Relaxed structures: Hf2ZrTiO8

In Hf2ZrTiO8, every Ti atom was replaced by Ge, Nb or Sn. Each began in the structure of Hf2ZrTiO8, and the atoms and the lattice relaxed within its symmetry.

Hf2ZrTiO8 (Pmm2), unstable to distortion according to a learned potential, relaxed in PBEsol (VASP):
{"group": "Pmm2", "cell": {"a": 3.515, "b": 7.053, "c": 5.154}, "sites": [["Hf", "2h", 0.5, 0.2497, 0.4991], ["O", "1c", 0.5, 0, 0.3195], ["O", "1c", 0.5, 0, 0.8371], ["O", "1d", 0.5, 0.5, 0.2912], ["O", "1d", 0.5, 0.5, 0.7874], ["O", "2g", 0, 0.2395, 0.1877], ["O", "2g", 0, 0.2468, 0.6951], ["Ti", "1a", 0, 0, 0.0087], ["Zr", "1b", 0, 0.5, 0.9925]]}

Hf2ZrGeO8 (Pmm2), unstable to distortion according to a learned potential, relaxed in PBEsol (VASP):
{"group": "Pmm2", "cell": {"a": 3.494, "b": 7.044, "c": 5.263}, "sites": [["Ge", "1a", 0, 0, 0.0173], ["Hf", "2h", 0.5, 0.253, 0.4979], ["O", "1c", 0.5, 0, 0.3509], ["O", "1c", 0.5, 0, 0.8542], ["O", "1d", 0.5, 0.5, 0.285], ["O", "1d", 0.5, 0.5, 0.7882], ["O", "2g", 0, 0.2313, 0.1764], ["O", "2g", 0, 0.2571, 0.6859], ["Zr", "1b", 0, 0.5, 0.984]]}

Hf2ZrNbO8 (Pmm2), relaxed in PBEsol (VASP):
{"group": "Pmm2", "cell": {"a": 3.558, "b": 7.109, "c": 5.103}, "sites": [["Hf", "2h", 0.5, 0.2497, 0.4989], ["Nb", "1a", 0, 0, 0.999], ["O", "1c", 0.5, 0, 0.2983], ["O", "1c", 0.5, 0, 0.8098], ["O", "1d", 0.5, 0.5, 0.2948], ["O", "1d", 0.5, 0.5, 0.7896], ["O", "2g", 0, 0.2462, 0.2033], ["O", "2g", 0, 0.2472, 0.7033], ["Zr", "1b", 0, 0.5, 0.9976]]}

Hf2ZrSnO8 (Pmm2), unstable to distortion according to a learned potential, relaxed in PBEsol (VASP):
{"group": "Pmm2", "cell": {"a": 3.546, "b": 7.176, "c": 5.224}, "sites": [["Hf", "2h", 0.5, 0.2524, 0.4989], ["O", "1c", 0.5, 0, 0.3201], ["O", "1c", 0.5, 0, 0.8104], ["O", "1d", 0.5, 0.5, 0.299], ["O", "1d", 0.5, 0.5, 0.7958], ["O", "2g", 0, 0.2483, 0.1955], ["O", "2g", 0, 0.2552, 0.6913], ["Sn", "1a", 0, 0, 0.0092], ["Zr", "1b", 0, 0.5, 0.9939]]}
